Relaxed structures: SnSi4Ge5

Biaxial strain was applied to SnSi4Ge5 in the (010) plane. Positive strain is tensile. Indices refer to the conventional cell of the ordered crystal (Cm). On the cubic axes of the simpler crystal in which Si and Sn aren't told apart, (010) is of the type {110}. The atoms and the rest of the lattice relaxed, so that the only stress is the imposed one.

SnSi4Ge5 (Cm), +1.2% biaxial strain in the (010) plane, relaxed in PBE (GPAW):
{"group": "Cm", "cell": {"a": 13.567, "b": 4.028, "c": 10.029, "beta": 119.43}, "sites": [["Ge", "2a", 0.0863, 0.5, 0.6264], ["Ge", "2a", 0.2035, 0, 0.0695], ["Ge", "2a", 0.2971, 0.5, 0.4531], ["Ge", "2a", 0.4142, 0, 0.8527], ["Ge", "2a", 0.4969, 0.5, 0.245], ["Si", "2a", 0.0046, 0, 0.0042], ["Si", "2a", 0.0962, 0.5, 0.3901], ["Si", "2a", 0.3031, 0.5, 0.2113], ["Si", "2a", 0.3972, 0, 0.5972], ["Sn", "2a", 0.2011, 0, 0.8007]]}

SnSi4Ge5 (Cm), +2.4% biaxial strain in the (010) plane, relaxed in PBE (GPAW):
{"group": "Cm", "cell": {"a": 13.728, "b": 4.008, "c": 10.148, "beta": 119.43}, "sites": [["Ge", "2a", 0.0859, 0.5, 0.6258], ["Ge", "2a", 0.203, 0, 0.0687], ["Ge", "2a", 0.2968, 0.5, 0.4523], ["Ge", "2a", 0.4137, 0, 0.8521], ["Ge", "2a", 0.4966, 0.5, 0.2447], ["Si", "2a", 0.0049, 0, 0.0048], ["Si", "2a", 0.0966, 0.5, 0.391], ["Si", "2a", 0.3033, 0.5, 0.2115], ["Si", "2a", 0.3977, 0, 0.5977], ["Sn", "2a", 0.2015, 0, 0.8014]]}

SnSi4Ge5 (Cm), +3.6% biaxial strain in the (010) plane, relaxed in PBE (GPAW):
{"group": "Cm", "cell": {"a": 13.889, "b": 3.993, "c": 10.267, "beta": 119.43}, "sites": [["Ge", "2a", 0.0855, 0.5, 0.6254], ["Ge", "2a", 0.2025, 0, 0.068], ["Ge", "2a", 0.2966, 0.5, 0.4518], ["Ge", "2a", 0.4133, 0, 0.8517], ["Ge", "2a", 0.4965, 0.5, 0.2445], ["Si", "2a", 0.0052, 0, 0.0053], ["Si", "2a", 0.0969, 0.5, 0.3918], ["Si", "2a", 0.3034, 0.5, 0.2117], ["Si", "2a", 0.3981, 0, 0.598], ["Sn", "2a", 0.2019, 0, 0.8018]]}

SnSi4Ge5 (Cm), +3.6% biaxial strain in the (010) plane, other dimensions held, relaxed in PBE (GPAW):
{"group": "Cm", "cell": {"a": 13.889, "b": 4.048, "c": 10.267, "beta": 119.43}, "sites": [["Ge", "2a", 0.0032, 0, 0.755], ["Ge", "2a", 0.0864, 0.5, 0.1478], ["Ge", "2a", 0.2031, 0, 0.5478], ["Ge", "2a", 0.2972, 0.5, 0.9316], ["Ge", "2a", 0.4141, 0, 0.374], ["Si", "2a", 0.1022, 0.5, 0.4024], ["Si", "2a", 0.1969, 0, 0.7888], ["Si", "2a", 0.4034, 0, 0.6086], ["Si", "2a", 0.4949, 0.5, 0.9951], ["Sn", "2a", 0.2986, 0.5, 0.1989]]}
